VCuAl2 (P4/mmm)

VCuAl2 was built from VPtAl2 (P4/mmm) by replacing Pt by Cu.

We optimised the atoms and lattice with plane-wave r2SCAN in our DFT code, keeping the symmetry. For comparison we relaxed it with the hybrid HSE06 (our DFT code).

Computing times, on virtual CPUs of a shared Intel Xeon server
Method | k-points | One run
r2SCAN (our DFT code) | 9×9×10 | 42 s on 1 CPU
r2SCAN-L (VASP) | 9×9×10 | not given
SCAN (GPAW) | 9×9×10 | not given
HSE06 (our DFT code) | 7×7×8 | 80 s on 2 CPUs
One run is the wall time to compute the 4-atom cell from scratch, at fixed geometry with those k-points, plus any analysis of its bands, orbitals and charges, which differs between methods.

The plasma energy is the unscreened one, from the bands' slopes on the Fermi surface, which was sampled on a fine grid of its own, and not on the k-mesh. It is not the plasmon's energy, which is shifted by transitions between bands. Among metals that have been measured, Drude fits to optical data mostly come within 10% of such values for simple and noble metals. They are up to about 40% lower for transition metals and their compounds, and lower still for strongly correlated ones. The mean over directions is a root mean square. The resistivity is only the part that phonons cause in a perfect, ordered crystal, by the Boltzmann equation with harmonic phonons and no thermal expansion. In tests, half of 74 compounds measured 1.1 to 2 times r2SCAN's value, or 1.2 to 2.1 times PBEsol's, in part from their defects. A quarter measured more, carbides often several times as much, and a few about a third less than was computed. The mean over directions is the inverse of the mean conductivity, and is near a polycrystal's value. HSE06 tends to make a metal's bands too wide and its moments too large, so a GGA is often nearer to measurement.

data_VCuAl2
_symmetry_space_group_name_H-M 'P4/mmm'
_symmetry_Int_Tables_number 123
_cell_length_a 3.869
_cell_length_b 3.869
_cell_length_c 3.587
_cell_angle_alpha 90
_cell_angle_beta 90
_cell_angle_gamma 90
loop_
_atom_site_label
_atom_site_fract_x
_atom_site_fract_y
_atom_site_fract_z
Al1 0 0.5 0.5
V1 0 0 0
Cu1 0.5 0.5 0

Formation energy (eV/atom): r2SCAN gives −0.299, HSE06 gives −0.319
Volume per atom (Å³): r2SCAN gives 13.43, HSE06 gives 13.48
Resistivity from phonons at 300 K (mean over directions), in μΩ cm: r2SCAN gives 9.3
Drude plasma energy (mean over directions), in eV: r2SCAN gives 4.09

It has no band gap in r2SCAN, and the states at the Fermi level are mainly V d. It has none in HSE06 either.

At 0 K, r2SCAN finds no imaginary vibration in a supercell of 144 atoms.